Relaxed structures: Mo

In pure Mo, a fraction x of the Mo atoms was replaced by Fe. Every composition used one cell of 4 atoms, and the atoms and the lattice relaxed.

Mo (Im-3m), relaxed in rSCAN (GPAW):
{"group": "Im-3m", "cell": {"a": 3.149}, "sites": [["Mo", "2a", 0, 0, 0]]}

FeMo3 (Fm-3m), spin-polarized, relaxed in PBEsol (VASP):
{"group": "Fm-3m", "cell": {"a": 6.11}, "sites": [["Fe", "4a", 0, 0, 0], ["Mo", "4b", 0, 0, 0.5], ["Mo", "8c", 0.25, 0.25, 0.25]]}

FeMo (Pm-3m), spin-polarized, relaxed in PBE (Quantum ESPRESSO):
{"group": "Pm-3m", "cell": {"a": 3.013}, "sites": [["Fe", "1a", 0, 0, 0], ["Mo", "1b", 0.5, 0.5, 0.5]]}

FeMo (Pm-3m), spin-polarized, relaxed in rSCAN (GPAW):
{"group": "Pm-3m", "cell": {"a": 3.018}, "sites": [["Fe", "1a", 0, 0, 0], ["Mo", "1b", 0.5, 0.5, 0.5]]}

Fe3Mo (Fm-3m), spin-polarized, relaxed in PBEsol (VASP):
{"group": "Fm-3m", "cell": {"a": 5.749}, "sites": [["Fe", "4b", 0, 0, 0.5], ["Fe", "8c", 0.25, 0.25, 0.25], ["Mo", "4a", 0, 0, 0]]}
